Relaxed structures: Rb2Li2ThO4

In Rb2Li2ThO4, a fraction x of the Li atoms was replaced by Ag. Every composition used one cell of 9 atoms with 2 of these sites, and the atoms and the lattice relaxed.

Rb2Li2ThO4 (C2/m), relaxed in HSE06 (our DFT code):
{"group": "C2/m", "cell": {"a": 12.783, "b": 3.62, "c": 6.827, "beta": 112.27}, "sites": [["Li", "4i", 0.184, 0.5, 0.9781], ["O", "4i", 0.018, 0.5, 0.7959], ["O", "4i", 0.1938, 0, 0.1221], ["Rb", "4i", 0.1437, 0, 0.5825], ["Th", "2a", 0, 0, 0]]}

Rb2Li2ThO4 (C2/m), relaxed in LDA (VASP):
{"group": "C2/m", "cell": {"a": 12.583, "b": 3.574, "c": 6.52, "beta": 111.21}, "sites": [["Li", "4i", 0.1849, 0.5, 0.9809], ["O", "4i", 0.0218, 0.5, 0.7907], ["O", "4i", 0.1946, 0, 0.1291], ["Rb", "4i", 0.1426, 0, 0.5746], ["Th", "2a", 0, 0, 0]]}

Rb2Li2ThO4 (C2/m), relaxed in SG4 (VASP):
{"group": "C2/m", "cell": {"a": 12.76, "b": 3.614, "c": 6.704, "beta": 111.56}, "sites": [["Li", "4i", 0.1839, 0.5, 0.9803], ["O", "4i", 0.0192, 0.5, 0.794], ["O", "4i", 0.1932, 0, 0.1251], ["Rb", "4i", 0.1431, 0, 0.5788], ["Th", "2a", 0, 0, 0]]}

Rb2Li2ThO4 (C2/m), relaxed in r2SCAN+D3(BJ) (our DFT code):
{"group": "C2/m", "cell": {"a": 12.72, "b": 3.607, "c": 6.646, "beta": 111.1}, "sites": [["Li", "4i", 0.185, 0.5, 0.9803], ["O", "4i", 0.0212, 0.5, 0.7915], ["O", "4i", 0.1937, 0, 0.1269], ["Rb", "4i", 0.1429, 0, 0.5739], ["Th", "2a", 0, 0, 0]]}

Rb2Li2ThO4 (C2/m), relaxed in HSE12 (our DFT code):
{"group": "C2/m", "cell": {"a": 12.763, "b": 3.615, "c": 6.809, "beta": 112.29}, "sites": [["Li", "4i", 0.1842, 0.5, 0.978], ["O", "4i", 0.018, 0.5, 0.7955], ["O", "4i", 0.1939, 0, 0.1222], ["Rb", "4i", 0.1436, 0, 0.5824], ["Th", "2a", 0, 0, 0]]}

Rb2LiAgThO4 (Cm), relaxed in PBEsol (our DFT code):
{"group": "Cm", "cell": {"a": 13.076, "b": 3.676, "c": 7.816, "beta": 123.84}, "sites": [["Ag", "2a", 0.3708, 0, 0.1444], ["Li", "2a", 0.186, 0.5, 0.9487], ["O", "2a", 0.0451, 0.5, 0.2039], ["O", "2a", 0.2006, 0, 0.0948], ["O", "2a", 0.295, 0.5, 0.8353], ["O", "2a", 0.4971, 0, 0.7834], ["Rb", "2a", 0.1143, 0, 0.5888], ["Rb", "2a", 0.2952, 0.5, 0.432], ["Th", "2a", 0.4959, 0.5, 0.9687]]}

Rb2LiAgThO4 (Cm), relaxed in r2SCAN (our DFT code):
{"group": "Cm", "cell": {"a": 13.188, "b": 3.693, "c": 7.844, "beta": 123.62}, "sites": [["Ag", "2a", 0.1293, 0.5, 0.8533], ["Li", "2a", 0.314, 0, 0.052], ["O", "2a", 0.0021, 0.5, 0.2183], ["O", "2a", 0.2032, 0, 0.162], ["O", "2a", 0.3005, 0.5, 0.9078], ["O", "2a", 0.4555, 0, 0.796], ["Rb", "2a", 0.2056, 0, 0.5673], ["Rb", "2a", 0.386, 0.5, 0.4114], ["Th", "2a", 0.0038, 0, 0.0318]]}

Rb2LiAgThO4 (Cm), relaxed in LDA (VASP):
{"group": "Cm", "cell": {"a": 12.946, "b": 3.636, "c": 7.602, "beta": 123.51}, "sites": [["Ag", "2a", 0.1297, 0.5, 0.857], ["Li", "2a", 0.3136, 0, 0.0524], ["O", "2a", 0.0014, 0.5, 0.2209], ["O", "2a", 0.2057, 0, 0.1639], ["O", "2a", 0.2991, 0.5, 0.9051], ["O", "2a", 0.4538, 0, 0.79], ["Rb", "2a", 0.2047, 0, 0.5654], ["Rb", "2a", 0.3887, 0.5, 0.4146], ["Th", "2a", 0.0034, 0, 0.0308]]}

Rb2LiAgThO4 (Cm), relaxed in SG4 (VASP):
{"group": "Cm", "cell": {"a": 13.11, "b": 3.678, "c": 7.832, "beta": 123.75}, "sites": [["Ag", "2a", 0.3702, 0, 0.1416], ["Li", "2a", 0.1859, 0.5, 0.9498], ["O", "2a", 0.0451, 0.5, 0.2035], ["O", "2a", 0.2002, 0, 0.0935], ["O", "2a", 0.2957, 0.5, 0.8368], ["O", "2a", 0.497, 0, 0.7839], ["Rb", "2a", 0.1143, 0, 0.5898], ["Rb", "2a", 0.2954, 0.5, 0.4317], ["Th", "2a", 0.4962, 0.5, 0.9694]]}

Rb2LiAgThO4 (Cm), relaxed in r2SCAN+D3(BJ) (our DFT code):
{"group": "Cm", "cell": {"a": 13.141, "b": 3.67, "c": 7.735, "beta": 123.4}, "sites": [["Ag", "2a", 0.3707, 0, 0.1473], ["Li", "2a", 0.1863, 0.5, 0.9473], ["O", "2a", 0.0454, 0.5, 0.2077], ["O", "2a", 0.1992, 0, 0.0921], ["O", "2a", 0.2968, 0.5, 0.8377], ["O", "2a", 0.4982, 0, 0.7787], ["Rb", "2a", 0.1123, 0, 0.586], ["Rb", "2a", 0.2946, 0.5, 0.4348], ["Th", "2a", 0.4965, 0.5, 0.9683]]}

Rb2LiAgThO4 (Cm), relaxed in HSE12 (our DFT code):
{"group": "Cm", "cell": {"a": 13.203, "b": 3.691, "c": 7.94, "beta": 124.18}, "sites": [["Ag", "2a", 0.1291, 0.5, 0.8541], ["Li", "2a", 0.3152, 0, 0.0511], ["O", "2a", 0.003, 0.5, 0.2161], ["O", "2a", 0.203, 0, 0.161], ["O", "2a", 0.2999, 0.5, 0.9068], ["O", "2a", 0.4567, 0, 0.8021], ["Rb", "2a", 0.2068, 0, 0.571], ["Rb", "2a", 0.3823, 0.5, 0.4052], ["Th", "2a", 0.004, 0, 0.0327]]}

Rb2Ag2ThO4 (C2/m), relaxed in HSE06 (our DFT code):
{"group": "C2/m", "cell": {"a": 13.345, "b": 3.825, "c": 9.633, "beta": 133.35}, "sites": [["Ag", "4i", 0.2048, 0, 0.8386], ["O", "4i", 0.0384, 0, 0.8098], ["O", "4i", 0.1483, 0.5, 0.1805], ["Rb", "4i", 0.1166, 0.5, 0.455], ["Th", "2a", 0, 0, 0]]}

Rb2Ag2ThO4 (C2/m), relaxed in PBEsol (our DFT code):
{"group": "C2/m", "cell": {"a": 13.199, "b": 3.79, "c": 9.518, "beta": 133.72}, "sites": [["Ag", "4i", 0.209, 0, 0.8462], ["O", "4i", 0.0378, 0, 0.8072], ["O", "4i", 0.1497, 0.5, 0.1848], ["Rb", "4i", 0.1182, 0.5, 0.4623], ["Th", "2a", 0, 0, 0]]}

Rb2Ag2ThO4 (C2/m), relaxed in LDA (VASP):
{"group": "C2/m", "cell": {"a": 13.076, "b": 3.751, "c": 9.376, "beta": 134.04}, "sites": [["Ag", "4i", 0.2106, 0, 0.8474], ["O", "4i", 0.0386, 0, 0.8057], ["O", "4i", 0.1512, 0.5, 0.1889], ["Rb", "4i", 0.1203, 0.5, 0.4667], ["Th", "2a", 0, 0, 0]]}

Rb2Ag2ThO4 (C2/m), relaxed in r2SCAN+D3(BJ) (our DFT code):
{"group": "C2/m", "cell": {"a": 13.37, "b": 3.784, "c": 9.468, "beta": 133.9}, "sites": [["Ag", "4i", 0.1357, 0.5, 0.8452], ["O", "4i", 0.0386, 0.5, 0.1916], ["O", "4i", 0.2267, 0, 0.184], ["Rb", "4i", 0.1556, 0, 0.5372], ["Th", "2a", 0, 0, 0]]}

Rb2Ag2ThO4 (C2/m), relaxed in HSE12 (our DFT code):
{"group": "C2/m", "cell": {"a": 13.348, "b": 3.817, "c": 9.622, "beta": 133.52}, "sites": [["Ag", "4i", 0.205, 0, 0.8385], ["O", "4i", 0.0392, 0, 0.8106], ["O", "4i", 0.1487, 0.5, 0.1816], ["Rb", "4i", 0.1167, 0.5, 0.455], ["Th", "2a", 0, 0, 0]]}
